Relaxed structures from a DFT study of Ta on Al's site in AlN (P63mc)

They can include metastable forms and reference structures, such as a clean host or a free molecule. Learned potentials proposed many of the starting structures, and made any amorphous part.

A periodic cell (Al31N32Ta, charge +1, net moment 1 μB), relaxed in HSE06:
64
Lattice="7.7677 2.6908 -4.9791 -1.5535 8.0724 -4.9791 7.7677 2.6908 4.9791" pbc="T T T"
N 4.656 9.872 -8.05
N 7.775 9.864 -8.044
Al 3.112 8.965 -7.458
Al 6.211 8.978 -7.462
N 4.668 6.278 -5.557
N 7.757 6.396 -5.601
N 3.138 8.967 -5.562
N 6.213 8.99 -5.567
N 9.329 8.984 -5.564
N 10.863 11.646 -5.563
Ta 7.78 4.425 -5.141
Al 3.112 7.176 -4.973
Al 6.187 7.222 -4.955
Al 9.337 7.215 -4.958
Al 4.672 9.87 -4.973
Al 7.771 9.86 -4.977
Al 10.872 9.866 -4.965
Al 12.397 12.512 -4.956
Al 4.58 4.501 -4.947
N 1.562 4.491 -3.081
N 4.656 4.485 -3.057
N 7.769 4.472 -3.063
N 10.877 4.481 -3.058
N 3.109 7.174 -3.078
N 6.213 7.178 -3.062
N 9.311 7.171 -3.07
N 12.405 7.184 -3.083
N 4.658 9.855 -3.077
N 7.772 9.853 -3.079
N 10.871 9.867 -3.066
N 13.964 9.882 -3.085
Al -0.006 3.647 -2.524
Al 3.102 3.585 -2.477
Al 6.201 3.577 -2.459
Al 9.333 3.573 -2.454
Al 1.567 6.28 -2.48
Al 4.657 6.282 -2.479
Al 7.764 6.285 -2.472
Al 10.862 6.278 -2.48
Al 3.109 8.955 -2.479
Al 6.216 8.975 -2.48
Al 9.327 8.963 -2.482
Al 12.424 8.973 -2.482
N 1.696 0.841 -0.608
N 3.098 3.586 -0.577
N 6.21 3.598 -0.558
N 9.312 3.592 -0.556
N 13.84 6.235 -0.614
N 4.654 6.287 -0.584
N 7.755 6.278 -0.564
N 10.847 6.271 -0.586
N 6.214 8.991 -0.579
N 9.339 8.951 -0.586
Al 3.19 1.81 0.034
Al 4.648 4.502 0.001
Al 7.761 4.489 0.035
Al 10.877 4.486 0.003
Al 6.198 7.182 0.001
Al 9.315 7.168 0.004
Al 7.801 9.806 0.027
N 10.889 4.49 1.899
N 7.763 4.485 2.008
Al 6.157 3.562 2.444
Al 9.371 3.56 2.438

A periodic cell (Al31N32Ta, net moment 2 μB), relaxed in HSE06:
64
Lattice="7.7677 2.6908 -4.9791 -1.5535 8.0724 -4.9791 7.7677 2.6908 4.9791" pbc="T T T"
N 4.656 9.871 -8.04
N 7.774 9.861 -8.033
Al 3.113 8.969 -7.452
Al 6.209 8.98 -7.458
N 4.674 6.27 -5.552
N 7.762 6.494 -5.605
N 3.143 8.964 -5.559
N 6.206 9.002 -5.565
N 9.341 8.993 -5.561
N 10.863 11.63 -5.561
Ta 7.768 4.484 -5.27
Al 3.112 7.172 -4.973
Al 4.668 9.877 -4.974
Al 7.772 9.863 -4.982
Al 10.877 9.864 -4.957
Al 4.597 4.477 -4.945
Al 0.037 7.127 -4.945
Al 6.188 7.233 -4.945
Al 9.341 7.225 -4.948
Al 12.395 12.514 -4.948
N 1.564 4.494 -3.083
N 4.648 4.484 -3.053
N 7.764 4.486 -3.051
N 10.882 4.48 -3.054
N 3.11 7.173 -3.079
N 6.208 7.186 -3.053
N 9.314 7.176 -3.061
N 12.403 7.185 -3.088
N 7.772 9.847 -3.089
N 4.658 9.851 -3.083
N 10.874 9.866 -3.057
N 13.961 9.883 -3.088
Al 3.097 3.579 -2.474
Al 6.221 3.599 -2.48
Al 9.308 3.594 -2.479
Al -0.006 3.657 -2.507
Al 1.567 6.281 -2.476
Al 4.658 6.279 -2.479
Al 7.761 6.267 -2.48
Al 10.862 6.276 -2.479
Al 3.111 8.956 -2.476
Al 6.216 8.981 -2.474
Al 9.323 8.963 -2.474
Al 12.43 8.968 -2.476
N 1.744 0.786 -0.629
N 3.094 3.577 -0.573
N 6.208 3.599 -0.561
N 9.314 3.591 -0.561
N 13.791 6.174 -0.626
N 4.654 6.281 -0.583
N 7.754 6.277 -0.561
N 10.842 6.268 -0.586
N 9.343 8.94 -0.581
N 6.216 8.984 -0.573
Al 3.167 1.784 0.034
Al 4.649 4.492 0
Al 7.762 4.487 0.039
Al 10.879 4.481 -0.003
Al 6.201 7.181 0
Al 9.315 7.163 0.005
N 10.893 4.49 1.89
N 7.764 4.486 2.016
Al 6.151 3.557 2.472
Al 9.38 3.553 2.468

A periodic cell (Al31N32Ta, charge -1, net moment 3 μB), relaxed in HSE06:
64
Lattice="7.7677 2.6908 -4.9791 -1.5535 8.0724 -4.9791 7.7677 2.6908 4.9791" pbc="T T T"
N 4.646 9.871 -8.046
N 7.771 9.852 -8.038
Al 6.198 8.98 -7.459
Al 3.101 8.976 -7.44
N 7.683 6.569 -5.654
N 4.642 6.285 -5.558
N 6.173 9.027 -5.571
N 9.347 8.959 -5.557
N 10.877 11.626 -5.565
N 3.111 8.991 -5.547
Ta 7.912 4.548 -5.181
Al 9.32 7.111 -4.965
Al 3.086 7.192 -4.978
Al 6.151 7.255 -4.961
Al 7.775 9.837 -4.999
Al 4.638 9.895 -4.966
Al 10.87 9.853 -4.964
Al 12.404 12.539 -4.961
N 1.564 4.489 -3.097
N 4.651 4.49 -3.079
N 3.103 7.173 -3.079
N 6.203 7.185 -3.064
N 9.32 7.176 -3.056
N 12.416 7.191 -3.078
N 7.768 9.831 -3.115
N 4.66 9.866 -3.072
N 10.867 9.874 -3.06
N 13.947 9.887 -3.108
N 7.743 4.471 -2.992
N 10.888 4.476 -3.046
Al 3.104 3.584 -2.487
Al 6.201 3.594 -2.47
Al 9.311 3.596 -2.485
Al -0.014 3.657 -2.513
Al 1.564 6.267 -2.464
Al 4.655 6.277 -2.488
Al 7.767 6.263 -2.492
Al 10.867 6.272 -2.485
Al 3.112 8.96 -2.481
Al 6.216 8.979 -2.483
Al 9.319 8.958 -2.486
Al 12.423 8.977 -2.477
N 1.77 0.68 -0.69
N 3.167 3.622 -0.611
N 6.214 3.608 -0.556
N 9.33 3.578 -0.564
N 13.848 6.208 -0.608
N 4.66 6.289 -0.592
N 7.759 6.278 -0.567
N 10.858 6.262 -0.593
N 9.349 8.914 -0.589
N 6.21 8.971 -0.583
Al 3.054 1.828 0.019
Al 4.669 4.508 0.005
Al 7.776 4.481 0.022
Al 10.892 4.475 -0.014
Al 9.327 7.15 -0.004
Al 6.2 7.18 -0.011
Al 12.393 7.173 0.01
Al 7.806 9.779 0.022
N 10.894 4.491 1.874
N 7.774 4.489 1.988
Al 9.38 3.543 2.448
Al 6.179 3.577 2.503

A periodic cell (Al31N32Ta, charge -2, net moment 2 μB), relaxed in HSE06:
64
Lattice="7.7677 2.6908 -4.9791 -1.5535 8.0724 -4.9791 7.7677 2.6908 4.9791" pbc="T T T"
N 4.64 9.864 -7.999
N 7.795 9.75 -7.913
Al 3.071 8.983 -7.424
Al 6.194 8.958 -7.42
N 7.723 6.389 -5.588
N 4.631 6.295 -5.532
N 9.37 8.934 -5.518
N 3.082 8.983 -5.512
N 6.167 8.976 -5.543
N 10.929 11.635 -5.518
Al 7.775 9.834 -5.056
Ta 8.11 4.286 -4.997
Al 4.638 4.495 -4.951
Al 6.193 7.189 -4.951
Al 9.308 7.115 -4.924
Al -0.031 7.228 -4.86
Al 3.077 7.192 -4.94
Al 4.635 9.869 -4.94
Al 10.881 9.862 -4.928
Al 12.473 12.598 -4.924
N 7.764 9.817 -3.169
N 1.555 4.459 -3.053
N 4.628 4.49 -3.054
N 6.193 7.201 -3.054
N 12.405 7.21 -3.062
N 4.683 9.877 -3.053
N 13.94 9.868 -3.062
N 3.113 7.171 -3.039
N 9.313 7.194 -3.021
N 10.855 9.877 -3.026
N 10.989 4.518 -2.934
N 7.655 4.549 -2.837
Al 9.297 3.601 -2.662
Al -0.027 3.599 -2.484
Al 3.096 3.562 -2.473
Al 4.666 6.275 -2.46
Al 6.23 8.991 -2.473
Al 6.167 3.589 -2.438
Al 1.587 6.231 -2.419
Al 7.743 6.318 -2.438
Al 10.874 6.301 -2.441
Al 3.164 8.963 -2.419
Al 9.291 8.992 -2.445
Al 12.406 8.981 -2.448
N 1.775 0.768 -0.977
N 3.123 3.586 -0.577
N 9.336 3.578 -0.586
N 4.662 6.277 -0.562
N 10.845 6.315 -0.564
N 13.863 6.26 -0.608
N 6.223 8.955 -0.577
N 6.168 3.575 -0.542
N 7.755 6.323 -0.542
N 9.296 8.982 -0.533
Al 7.756 4.491 -0.091
Al 10.906 4.493 -0.077
Al 4.641 4.489 0.029
Al 6.2 7.189 0.029
Al 9.305 7.195 0.039
Al 3.045 1.793 0.119
N 7.73 4.506 1.84
N 10.915 4.511 1.81
Al 9.338 3.578 2.208
Al 6.191 3.604 2.495

A periodic cell (Al31N32Ta, charge -4), relaxed in HSE06:
64
Lattice="7.7677 2.6908 -4.9791 -1.5535 8.0724 -4.9791 7.7677 2.6908 4.9791" pbc="T T T"
N 4.661 9.785 -8.024
N 7.768 9.8 -8.034
Al 3.092 8.943 -7.437
Al 6.227 8.918 -7.441
N 6.205 9.028 -5.553
N 4.644 6.288 -5.513
N 3.158 8.96 -5.545
N 9.368 8.989 -5.548
N 10.881 11.609 -5.548
Ta 7.767 4.484 -5.438
N 7.752 6.544 -5.336
Al 4.671 9.931 -4.972
Al 7.788 9.895 -4.976
Al 4.557 4.482 -4.91
Al 0.036 7.107 -4.937
Al 3.091 7.184 -4.949
Al 9.358 7.228 -4.921
Al 6.165 7.266 -4.91
Al 10.898 9.853 -4.928
Al 12.401 12.499 -4.921
N 1.508 4.479 -3.089
N 10.932 4.519 -3.055
N 3.075 7.194 -3.052
N 12.457 7.156 -3.086
N 4.643 9.908 -3.089
N 7.807 9.874 -3.09
N 14.013 9.852 -3.085
N 4.539 4.514 -3.03
N 9.392 7.216 -3.045
N 6.128 7.266 -3.03
N 10.925 9.838 -3.032
N 7.752 4.494 -2.87
Al 6.14 3.562 -2.627
Al 9.36 3.565 -2.614
Al 7.753 6.356 -2.627
Al 1.541 6.234 -2.46
Al 4.629 6.297 -2.455
Al 10.925 6.293 -2.462
Al 3.139 9.003 -2.46
Al 9.337 8.996 -2.457
Al 2.983 3.52 -2.443
Al 12.538 8.906 -2.438
Al 6.211 9.111 -2.443
N 6.108 3.547 -0.749
N 9.428 3.526 -0.745
N 7.749 6.391 -0.749
N 4.666 6.275 -0.564
N 10.819 6.256 -0.574
N 9.355 8.929 -0.566
N 3.104 3.588 -0.547
Al 7.769 4.484 -0.484
N 6.212 8.972 -0.547
N 1.794 0.758 -0.413
N 13.743 6.159 -0.359
Al 3.184 1.797 0.042
Al 4.689 4.469 0.008
Al 10.86 4.453 0.003
Al 9.27 7.133 0.007
Al 6.242 7.159 0.008
N 7.785 4.475 1.28
N 10.888 4.448 1.889
Al 6.46 3.729 2.49
Al 9.097 3.717 2.495
Al 7.769 5.994 2.491

A periodic cell (Al31N32Ta, charge -3, net moment 1 μB), relaxed in HSE06:
64
Lattice="7.7677 2.6908 -4.9791 -1.5535 8.0724 -4.9791 7.7677 2.6908 4.9791" pbc="T T T"
N 4.657 9.811 -8.042
N 7.773 9.808 -8.027
Al 6.222 8.927 -7.445
Al 3.086 8.955 -7.447
N 3.157 8.958 -5.551
N 6.205 9.021 -5.558
N 9.358 8.988 -5.551
N 10.876 11.619 -5.551
N 4.651 6.284 -5.534
N 7.737 6.515 -5.451
Ta 7.842 4.441 -5.385
Al 3.1 7.179 -4.956
Al 4.672 9.915 -4.971
Al 7.782 9.889 -4.976
Al 4.57 4.482 -4.929
Al 0.037 7.094 -4.93
Al 9.338 7.22 -4.941
Al 6.171 7.254 -4.929
Al 10.89 9.857 -4.942
Al 12.398 12.52 -4.941
N 1.532 4.479 -3.082
N 3.087 7.187 -3.057
N 9.367 7.207 -3.063
N 12.462 7.167 -3.064
N 14.007 9.842 -3.064
N 4.655 9.888 -3.082
N 7.792 9.883 -3.089
N 4.573 4.505 -3.046
N 10.928 4.51 -3.049
N 6.153 7.242 -3.046
N 10.902 9.851 -3.045
N 7.753 4.493 -2.877
Al 6.157 3.567 -2.584
Al 9.353 3.57 -2.574
Al 7.757 6.339 -2.583
Al 1.55 6.242 -2.46
Al 4.643 6.289 -2.461
Al 10.915 6.293 -2.466
Al 12.484 8.937 -2.462
Al 3.137 8.991 -2.461
Al 9.323 8.995 -2.467
Al 3.024 3.533 -2.45
Al 6.221 9.069 -2.45
N 6.113 3.547 -0.715
N 9.397 3.543 -0.701
N 7.752 6.387 -0.715
N 4.666 6.276 -0.566
N 10.824 6.261 -0.579
N 9.355 8.931 -0.572
N 3.104 3.59 -0.549
N 13.76 6.186 -0.473
N 6.21 8.971 -0.549
N 1.793 0.758 -0.422
Al 7.75 4.495 -0.417
Al 3.195 1.802 0.048
Al 4.685 4.475 0.024
Al 10.862 4.461 0.003
Al 9.284 7.141 0.008
Al 6.234 7.159 0.024
N 7.72 4.512 1.359
N 10.873 4.456 1.89
Al 6.425 3.657 2.504
Al 9.099 3.716 2.464
Al 7.813 6.061 2.505

A periodic cell (Al31N32Ta, charge -2), relaxed in HSE06:
64
Lattice="7.7677 2.6908 -4.9791 -1.5535 8.0724 -4.9791 7.7677 2.6908 4.9791" pbc="T T T"
N 4.66 9.846 -8.034
N 7.772 9.848 -8.034
Al 6.218 8.958 -7.454
Al 3.108 8.962 -7.447
N 7.762 6.58 -5.559
N 3.158 8.97 -5.555
N 6.201 9.018 -5.565
N 9.36 8.999 -5.558
N 10.867 11.61 -5.558
Ta 7.769 4.482 -5.537
N 4.661 6.277 -5.531
Al 3.101 7.178 -4.968
Al 4.673 9.905 -4.976
Al 7.779 9.872 -4.993
Al 4.586 4.471 -4.933
Al 0.037 7.129 -4.944
Al 6.189 7.245 -4.933
Al 9.342 7.224 -4.94
Al 10.889 9.858 -4.943
Al 12.395 12.513 -4.939
N 1.544 4.487 -3.091
N 7.755 4.492 -3.139
N 10.893 4.491 -3.055
N 3.097 7.182 -3.073
N 9.339 7.186 -3.055
N 12.42 7.177 -3.1
N 7.788 9.849 -3.106
N 4.654 9.874 -3.091
N 13.976 9.874 -3.101
N 4.615 4.491 -3.043
N 6.187 7.213 -3.044
N 10.898 9.853 -3.042
Al 3.056 3.557 -2.467
Al 6.223 3.603 -2.548
Al 9.292 3.605 -2.545
Al 1.555 6.263 -2.471
Al 4.65 6.285 -2.478
Al 7.759 6.263 -2.548
Al 10.887 6.282 -2.475
Al 12.48 8.939 -2.456
Al 3.121 8.977 -2.471
Al 6.216 9.03 -2.467
Al 9.328 8.972 -2.468
Al -0.013 3.574 -2.447
N 1.815 0.745 -0.609
N 3.101 3.58 -0.568
N 6.201 3.599 -0.633
N 9.331 3.582 -0.634
N 13.715 6.132 -0.577
N 4.659 6.279 -0.584
N 7.751 6.284 -0.633
N 10.825 6.266 -0.586
N 9.345 8.925 -0.576
N 6.217 8.977 -0.567
Al 3.166 1.784 0.035
Al 4.668 4.483 -0.006
Al 7.771 4.483 -0.035
Al 10.875 4.472 -0.013
Al 9.294 7.145 0.003
Al 6.219 7.17 -0.006
N 7.789 4.476 1.816
N 10.9 4.476 1.874
Al 6.223 3.607 2.535
Al 9.333 3.58 2.504

A periodic cell (Al31N32Ta, charge -1, net moment 1 μB), relaxed in HSE06:
64
Lattice="7.7677 2.6908 -4.9791 -1.5535 8.0724 -4.9791 7.7677 2.6908 4.9791" pbc="T T T"
N 4.661 9.86 -8.038
N 7.773 9.852 -8.026
Al 3.114 8.97 -7.451
Al 6.212 8.967 -7.453
N 7.733 6.558 -5.593
N 3.143 8.968 -5.557
N 6.196 9.014 -5.563
N 9.347 8.993 -5.558
N 10.868 11.622 -5.561
N 4.663 6.273 -5.547
Ta 7.833 4.519 -5.419
Al 3.104 7.173 -4.973
Al 4.662 9.894 -4.975
Al 7.772 9.868 -4.986
Al 10.879 9.863 -4.952
Al 4.602 4.47 -4.94
Al 0.035 7.107 -4.937
Al 6.168 7.247 -4.935
Al 9.33 7.217 -4.943
Al 12.397 12.526 -4.945
N 1.562 4.498 -3.095
N 7.767 4.491 -3.099
N 10.888 4.483 -3.052
N 3.104 7.177 -3.077
N 9.32 7.186 -3.058
N 12.411 7.185 -3.089
N 4.658 9.861 -3.084
N 7.775 9.858 -3.096
N 10.881 9.864 -3.052
N 13.973 9.874 -3.093
N 4.63 4.486 -3.048
N 6.196 7.196 -3.045
Al 0.017 3.624 -2.484
Al 3.073 3.565 -2.465
Al 6.225 3.604 -2.521
Al 9.299 3.603 -2.508
Al 1.563 6.275 -2.472
Al 4.652 6.278 -2.477
Al 7.763 6.259 -2.511
Al 10.87 6.28 -2.481
Al 3.117 8.964 -2.474
Al 6.218 8.998 -2.473
Al 9.32 8.973 -2.473
Al 12.446 8.961 -2.472
N 1.784 0.731 -0.623
N 3.093 3.578 -0.565
N 6.199 3.599 -0.6
N 9.317 3.588 -0.59
N 13.77 6.164 -0.603
N 4.652 6.279 -0.582
N 7.751 6.277 -0.59
N 10.839 6.266 -0.591
N 9.345 8.928 -0.581
N 6.213 8.976 -0.572
Al 3.153 1.781 0.038
Al 4.654 4.487 -0.001
Al 7.758 4.482 0.012
Al 10.88 4.478 -0.013
Al 6.205 7.173 -0.003
Al 9.31 7.151 -0.003
N 7.75 4.474 1.926
N 10.902 4.485 1.876
Al 6.173 3.572 2.512
Al 9.368 3.588 2.486

A periodic cell (Al31N32Ta, charge +2), relaxed in DD-RSH-CAM:
64
Lattice="7.7677 2.6908 -4.9791 -1.5535 8.0724 -4.9791 7.7677 2.6908 4.9791" pbc="T T T"
N 4.66 9.872 -8.053
N 7.767 9.87 -8.053
Al 3.108 8.959 -7.463
Al 6.212 8.973 -7.459
N 4.669 6.272 -5.558
N 7.767 6.327 -5.576
N 3.123 8.964 -5.566
N 6.215 8.983 -5.565
N 9.321 8.981 -5.567
N 10.864 11.653 -5.567
Al 4.588 4.501 -4.956
Ta 7.77 4.486 -5.022
Al 3.107 7.175 -4.971
Al 6.162 7.229 -4.956
Al 9.368 7.228 -4.958
Al 4.665 9.863 -4.973
Al 7.769 9.861 -4.972
Al 10.87 9.868 -4.97
Al 12.405 12.489 -4.958
N 1.557 4.49 -3.075
N 4.658 4.484 -3.07
N 7.763 4.486 -3.087
N 10.872 4.482 -3.074
N 3.108 7.174 -3.078
N 6.213 7.176 -3.07
N 9.315 7.172 -3.073
N 12.415 7.178 -3.075
N 4.657 9.86 -3.076
N 7.769 9.857 -3.073
N 10.875 9.866 -3.073
N 13.973 9.875 -3.075
Al 3.1 3.585 -2.482
Al 1.564 6.281 -2.484
Al 4.652 6.283 -2.476
Al 10.87 6.277 -2.481
Al 3.11 8.957 -2.484
Al 6.212 8.976 -2.482
Al 9.33 8.973 -2.483
Al 12.423 8.972 -2.485
Al 6.161 3.561 -2.442
Al 9.37 3.559 -2.444
Al 7.764 6.336 -2.443
N 1.596 0.871 -0.598
N 3.101 3.585 -0.58
N 6.211 3.592 -0.564
N 9.314 3.591 -0.565
N 4.654 6.282 -0.583
N 7.762 6.276 -0.564
N 10.862 6.27 -0.586
N 13.94 6.255 -0.597
N 6.213 8.975 -0.58
N 9.335 8.957 -0.587
Al 3.178 1.809 0.02
Al 4.653 4.501 0.006
Al 7.764 4.485 0.021
Al 10.879 4.486 0.007
Al 6.197 7.174 0.006
Al 9.325 7.172 0.006
Al 7.791 9.794 0.02
N 10.882 4.487 1.905
N 7.764 4.486 1.968
Al 6.176 3.569 2.423
Al 9.356 3.567 2.422
Al 7.765 6.32 2.424

A periodic cell (Al31N32Ta, charge +1, net moment 1 μB), relaxed in DD-RSH-CAM:
64
Lattice="7.7677 2.6908 -4.9791 -1.5535 8.0724 -4.9791 7.7677 2.6908 4.9791" pbc="T T T"
N 4.656 9.872 -8.05
N 7.775 9.863 -8.045
Al 3.113 8.965 -7.458
Al 6.211 8.978 -7.462
N 4.668 6.278 -5.557
N 7.758 6.398 -5.605
N 3.138 8.967 -5.562
N 6.213 8.991 -5.567
N 9.329 8.984 -5.564
N 10.862 11.645 -5.563
Ta 7.779 4.427 -5.136
Al 3.113 7.176 -4.972
Al 6.188 7.222 -4.957
Al 9.337 7.216 -4.959
Al 4.671 9.87 -4.973
Al 7.771 9.86 -4.976
Al 10.872 9.866 -4.965
Al 12.396 12.51 -4.957
Al 4.58 4.5 -4.948
N 1.561 4.492 -3.082
N 4.655 4.485 -3.058
N 7.768 4.472 -3.056
N 10.878 4.481 -3.059
N 3.109 7.175 -3.078
N 6.213 7.179 -3.064
N 9.311 7.171 -3.071
N 12.405 7.183 -3.082
N 4.657 9.856 -3.077
N 7.772 9.853 -3.079
N 10.871 9.867 -3.067
N 13.965 9.882 -3.086
Al -0.006 3.647 -2.525
Al 3.101 3.585 -2.477
Al 6.199 3.576 -2.458
Al 9.334 3.573 -2.453
Al 1.567 6.28 -2.48
Al 4.657 6.282 -2.479
Al 7.763 6.286 -2.471
Al 10.862 6.278 -2.481
Al 3.109 8.955 -2.478
Al 6.216 8.975 -2.481
Al 9.327 8.963 -2.482
Al 12.424 8.973 -2.483
N 1.695 0.843 -0.607
N 3.098 3.586 -0.577
N 6.209 3.597 -0.557
N 9.313 3.592 -0.556
N 13.841 6.236 -0.613
N 4.654 6.287 -0.585
N 7.756 6.278 -0.563
N 10.847 6.271 -0.586
N 6.215 8.991 -0.579
N 9.34 8.951 -0.586
Al 3.19 1.809 0.033
Al 4.649 4.502 0.002
Al 7.762 4.489 0.033
Al 10.877 4.486 0.003
Al 6.198 7.182 0.001
Al 9.316 7.169 0.004
Al 7.803 9.806 0.025
N 10.889 4.489 1.899
N 7.763 4.485 2.007
Al 6.157 3.562 2.445
Al 9.371 3.559 2.439

A periodic cell (Al31N32Ta, net moment 2 μB), relaxed in DD-RSH-CAM:
64
Lattice="7.7677 2.6908 -4.9791 -1.5535 8.0724 -4.9791 7.7677 2.6908 4.9791" pbc="T T T"
N 4.656 9.872 -8.042
N 7.775 9.862 -8.035
Al 3.114 8.969 -7.453
Al 6.209 8.981 -7.459
N 4.674 6.27 -5.553
N 7.763 6.496 -5.609
N 3.144 8.963 -5.56
N 6.206 9.003 -5.566
N 9.341 8.994 -5.562
N 10.862 11.63 -5.562
Ta 7.768 4.484 -5.257
Al 3.113 7.171 -4.973
Al 9.339 7.226 -4.951
Al 4.667 9.876 -4.974
Al 7.773 9.863 -4.981
Al 10.877 9.865 -4.959
Al 12.393 12.515 -4.951
Al 0.039 7.128 -4.948
Al 6.19 7.234 -4.949
N 1.565 4.494 -3.083
N 4.648 4.484 -3.055
N 10.881 4.48 -3.056
N 3.11 7.173 -3.079
N 6.208 7.186 -3.055
N 9.313 7.176 -3.063
N 12.402 7.185 -3.087
N 7.772 9.846 -3.089
N 4.657 9.851 -3.083
N 10.874 9.866 -3.059
N 13.96 9.884 -3.088
N 7.764 4.486 -3.032
Al 3.098 3.58 -2.475
Al 6.219 3.598 -2.476
Al 9.309 3.594 -2.475
Al -0.006 3.659 -2.507
Al 1.567 6.282 -2.476
Al 4.659 6.279 -2.481
Al 7.761 6.268 -2.477
Al 10.861 6.276 -2.48
Al 3.11 8.955 -2.476
Al 6.216 8.98 -2.475
Al 9.324 8.962 -2.474
Al 12.43 8.968 -2.477
N 1.745 0.785 -0.632
N 3.094 3.577 -0.574
N 6.206 3.597 -0.557
N 9.315 3.59 -0.558
N 13.79 6.173 -0.63
N 4.654 6.281 -0.584
N 7.754 6.28 -0.557
N 10.841 6.267 -0.587
N 9.344 8.939 -0.581
N 6.216 8.985 -0.574
Al 3.167 1.782 0.031
Al 4.648 4.493 0.001
Al 7.762 4.487 0.037
Al 10.879 4.481 -0.001
Al 6.2 7.182 0.001
Al 9.316 7.163 0.005
Al 12.364 7.166 0.031
N 10.894 4.49 1.891
N 7.764 4.486 2.018
Al 6.149 3.556 2.472
Al 9.382 3.552 2.469

A periodic cell (Al31N32Ta, charge -1, net moment 3 μB), relaxed in DD-RSH-CAM:
64
Lattice="7.7677 2.6908 -4.9791 -1.5535 8.0724 -4.9791 7.7677 2.6908 4.9791" pbc="T T T"
N 4.646 9.872 -8.048
N 7.771 9.854 -8.041
Al 6.198 8.982 -7.461
Al 3.101 8.976 -7.441
N 7.686 6.572 -5.658
N 4.645 6.284 -5.56
N 6.174 9.027 -5.573
N 9.346 8.963 -5.559
N 10.874 11.626 -5.565
N 3.115 8.988 -5.55
Ta 7.913 4.551 -5.164
Al 9.32 7.115 -4.966
Al 3.088 7.189 -4.979
Al 6.155 7.254 -4.966
Al 7.775 9.838 -4.998
Al 4.64 9.893 -4.967
Al 10.87 9.853 -4.966
Al 12.401 12.537 -4.963
N 1.565 4.49 -3.096
N 4.652 4.491 -3.081
N 3.104 7.173 -3.081
N 6.204 7.184 -3.067
N 9.32 7.176 -3.056
N 12.415 7.19 -3.08
N 7.769 9.829 -3.115
N 4.66 9.864 -3.074
N 10.867 9.873 -3.062
N 13.945 9.889 -3.11
N 7.744 4.471 -2.973
N 10.888 4.475 -3.046
Al 3.106 3.585 -2.488
Al 6.2 3.593 -2.467
Al 9.313 3.595 -2.479
Al -0.016 3.662 -2.514
Al 1.564 6.269 -2.466
Al 4.656 6.277 -2.489
Al 7.767 6.265 -2.487
Al 10.866 6.272 -2.485
Al 3.112 8.96 -2.481
Al 6.216 8.978 -2.484
Al 9.32 8.957 -2.486
Al 12.422 8.976 -2.479
N 1.773 0.682 -0.692
N 3.165 3.62 -0.613
N 6.212 3.607 -0.553
N 9.329 3.579 -0.56
N 13.841 6.203 -0.612
N 4.659 6.288 -0.594
N 7.758 6.279 -0.562
N 10.855 6.262 -0.593
N 9.35 8.914 -0.589
N 6.211 8.971 -0.584
Al 3.058 1.825 0.018
Al 4.666 4.507 0.003
Al 7.773 4.482 0.025
Al 10.892 4.476 -0.013
Al 6.198 7.181 -0.012
Al 9.327 7.152 -0.004
Al 12.392 7.17 0.008
Al 7.808 9.782 0.017
N 10.893 4.491 1.876
N 7.774 4.49 1.994
Al 9.382 3.539 2.45
Al 6.176 3.575 2.502

A periodic cell (Al31N32Ta, charge -2, net moment 2 μB), relaxed in DD-RSH-CAM:
64
Lattice="7.7677 2.6908 -4.9791 -1.5535 8.0724 -4.9791 7.7677 2.6908 4.9791" pbc="T T T"
N 4.642 9.865 -8
N 7.795 9.751 -7.918
Al 3.074 8.982 -7.426
Al 6.196 8.959 -7.42
N 7.726 6.399 -5.59
N 4.633 6.294 -5.533
N 9.368 8.938 -5.52
N 3.086 8.981 -5.514
N 6.168 8.977 -5.543
N 10.924 11.634 -5.52
Al 7.775 9.836 -5.05
Ta 8.112 4.285 -5
Al 4.637 4.493 -4.952
Al 6.195 7.19 -4.952
Al 9.307 7.121 -4.925
Al -0.028 7.221 -4.865
Al 3.08 7.191 -4.94
Al 4.637 9.869 -4.941
Al 10.881 9.862 -4.93
Al 12.467 12.595 -4.925
N 7.765 9.818 -3.165
N 1.555 4.461 -3.055
N 4.628 4.489 -3.054
N 6.193 7.201 -3.054
N 12.404 7.209 -3.063
N 4.681 9.876 -3.054
N 13.94 9.869 -3.063
N 3.113 7.171 -3.04
N 9.312 7.192 -3.022
N 10.856 9.876 -3.028
N 10.988 4.517 -2.938
N 7.655 4.549 -2.831
Al 9.295 3.602 -2.659
Al -0.026 3.602 -2.484
Al 3.096 3.564 -2.474
Al 4.665 6.275 -2.461
Al 6.229 8.99 -2.474
Al 6.169 3.59 -2.436
Al 1.585 6.233 -2.42
Al 7.742 6.316 -2.436
Al 10.874 6.299 -2.441
Al 3.162 8.964 -2.42
Al 9.293 8.99 -2.447
Al 12.407 8.981 -2.449
N 1.777 0.767 -0.971
N 3.122 3.589 -0.577
N 9.335 3.579 -0.581
N 4.662 6.277 -0.563
N 10.844 6.313 -0.564
N 13.856 6.254 -0.61
N 6.22 8.955 -0.577
N 6.168 3.576 -0.541
N 7.754 6.324 -0.54
N 9.3 8.98 -0.536
Al 7.755 4.492 -0.087
Al 10.904 4.492 -0.072
Al 4.641 4.49 0.028
Al 6.199 7.189 0.029
Al 9.306 7.193 0.038
Al 3.053 1.794 0.114
N 7.731 4.505 1.844
N 10.915 4.51 1.814
Al 9.339 3.577 2.216
Al 6.189 3.602 2.496
